Cs2RbNiF6 (C2/m)

The starting structure is that of Rb2KMnF6 (I4/mmm), with Mn replaced by Ni, K replaced by Rb, and Rb replaced by Cs.

VASP relaxed the atoms and the lattice in PBE+U, with PBE PAW potentials (F, Ni_pv, Rb_sv, Cs_sv), a 520 eV cutoff, Gaussian smearing of 0.05 eV, U = 6.2 eV on Ni d and 5×5×5 k-points along the computed cell's own vectors. r2SCAN was run once at that geometry, with no U, from the same starting spins. The spins are collinear and spin–orbit coupling is left out, so no moment has an orbital part. An atom's moment is the part within a sphere round it, so the atoms' moments needn't add up to the cell's. In a test, such moments on V to Ni lay typically 0.2 to 0.4 μB from measured ordered moments. In a test, a search of spin orders like the one below ended with antiparallel spins for three in four known antiferromagnets, and with parallel ones for seven in eight ferromagnets.

Computing times, on virtual CPUs of a shared Intel Xeon server
Method | k-points | Work | Runs | Total CPU time
PBE+U (VASP) | 5×5×5 | 1 cell of 10 atoms, relaxed | 25 | 16 h
r2SCAN (VASP) | 5×5×5 | 1 cell of 10 atoms, fixed geometry | 1 | 84 min
A total includes any relaxation, mostly from another method's geometry, and further runs for band edges, spin states, other properties or references, whose cells and meshes can differ.

To within 0.02 Å, the relaxed crystal has the higher symmetry R-3m. The relaxed crystal lies within 0.1 Å of the higher symmetry Fm-3m. In a test of crystals so near a higher symmetry, about one in twenty had stopped over 1 meV per atom short of its minimum. The PBE+U formation energy is against the pure elements, each relaxed by the same method but with no U on Ni. It includes the fitted corrections of Wang et al. (2021) that the Materials Project uses: −0.462 eV for each F and −2.541 eV for each Ni. In a test on known compounds, such values lay typically 0.05 eV per atom from measured enthalpies, and over 0.18 in one case of ten. It doesn't show whether the crystal is stable against other compounds.

Net spin moment of the 10-atom cell: PBE+U gives 3.00 μB, r2SCAN gives 1.00 μB
Formation energy: PBE+U gives −2.655 eV/atom
Volume: PBE+U gives 20.00 Å³ per atom

In PBE+U the state given has parallel spins, and a gap at the computed k-points. Its spins started with sizes of 1 μB on Ni. The crystal was first relaxed from a start with parallel spins, and two other patterns of signs were then tried at that geometry. The first state was taken further. The nearest other had antiparallel spins that cancel, and lay within 1 meV per atom of Ni of it, above or below. So small a difference leaves the true order open. The same was done from high starting moments on Ni, which ended 15 meV per atom higher, with up to 1.0 μB on Ni. While the symmetry was kept, the lowest of these states had partly filled d levels and no gap. So it was relaxed again with no symmetry, which lets the d orbitals fill otherwise. That lowered it by 40 meV per atom, and gave the structure and values here. The orders weren't compared again. Any distortions of under 0.02 Å were then averaged out. The crystal started in the space group I4/mmm and ended in C2/m. That change may belong to this one state at 0 K, and need not be seen in a sample. r2SCAN reached another spin state than PBE+U did.

The crystal is monoclinic, C2/m (No. 12), with a = 11.368 Å, b = 6.564 Å, c = 6.565 Å, β = 125.3°. These and the sites are of the conventional cell, and the computed one has 10 atoms.

Element | Site | Position | Spin moment in PBE+U (μB) | Spin moment in r2SCAN (μB)
F | 4i | 0.2921, 0, 0.2937 | 0.10 | 0.00
F | 8j | 0, 0.2917, 0.2925 | 0.10 | 0.00
Ni | 2d | 0, 1/2, 1/2 | 2.33 | 1.01
Rb | 2a | 0, 0, 0 | 0.01 | 0.00
Cs | 4i | 0.2497, 0, 0.7490 | 0.00 | 0.00